Relaxed structures: V3Ni4Si4

In V3Ni4Si4, one Si atom in 12 (8-fold site) was replaced by Ga or Ge. All runs used one cell of 33 atoms, in which the atoms and the lattice relaxed.

V3Ni4Si4 (Immm), relaxed in PBEsol:
{"group": "Immm", "cell": {"a": 3.604, "b": 6.248, "c": 11.745}, "sites": [["Ni", "8l", 0, 0.3011, 0.3228], ["Si", "4h", 0, 0.1984, 0.5], ["Si", "4i", 0, 0, 0.2173], ["V", "2a", 0, 0, 0], ["V", "4j", 0, 0.5, 0.1114]]}

Ga substituting for Si (8-fold site) in V3Ni4Si4 (Immm), 1 in 12, spin-polarized, relaxed in PBEsol:
33
Lattice="-1.7998 -3.1296 5.9072 1.7998 3.1296 5.9072 -7.1988 6.259 0" pbc="T T T"
V -3.61 3.106 1.365
Ni -1.787 1.234 2.069
Ni -5.402 5.004 2.087
Si -7.192 6.249 2.567
Si -5.411 3.115 3.334
Si -1.795 3.108 3.35
Ni -3.605 1.877 3.719
Ni 0.009 1.877 3.816
Ni -7.199 4.367 3.824
Ni -3.613 4.355 3.834
V -1.782 0 4.513
V -5.407 6.259 4.566
Si -3.568 -1.184 5.907
Si -0.016 1.228 5.907
Ga -3.595 1.317 5.907
V -5.458 3.196 5.907
V -1.737 3.199 5.907
Si -7.226 5.044 5.907
Si -3.604 5.028 5.907
Si -3.589 7.482 5.907
V -5.401 9.381 5.907
V -5.407 6.259 7.249
V -1.782 0 7.302
Ni 0.009 1.877 7.998
Ni -7.199 4.367 7.991
Ni -3.613 4.355 7.981
Ni -3.605 1.877 8.095
Si -5.411 3.115 8.48
Si -1.795 3.108 8.464
Si -7.192 6.249 9.248
Ni -1.787 1.234 9.745
Ni -5.402 5.004 9.727
V -3.61 3.106 10.449

Ge substituting for Si (8-fold site) in V3Ni4Si4 (Immm), 1 in 12, spin-polarized, relaxed in PBEsol:
33
Lattice="-1.8028 -3.1332 5.8866 1.8028 3.1332 5.8866 -7.2109 6.2662 0" pbc="T T T"
V -3.615 3.11 1.322
Ni -1.793 1.243 2.079
Ni -5.408 5.018 2.082
Si -7.206 6.262 2.56
Si -5.417 3.131 3.318
Si -1.798 3.126 3.333
Ni -3.61 1.889 3.734
Ni 0.005 1.884 3.8
Ni -7.212 4.377 3.803
Ni -3.615 4.37 3.809
V -1.789 -0.006 4.555
V -5.413 6.267 4.572
Si -3.586 -1.248 5.887
Si -0.001 1.241 5.887
Ge -3.609 1.292 5.887
V -5.448 3.177 5.887
V -1.77 3.169 5.887
Si -7.223 5.035 5.887
Si -3.613 5.025 5.887
Si -3.603 7.501 5.887
V -5.401 9.389 5.887
V -1.789 -0.006 7.218
V -5.413 6.267 7.201
Ni -3.61 1.889 8.039
Ni 0.005 1.884 7.974
Ni -7.212 4.377 7.97
Ni -3.615 4.37 7.964
Si -1.798 3.126 8.441
Si -5.417 3.131 8.455
Si -7.206 6.262 9.214
Ni -1.793 1.243 9.694
Ni -5.408 5.018 9.691
V -3.615 3.11 10.452
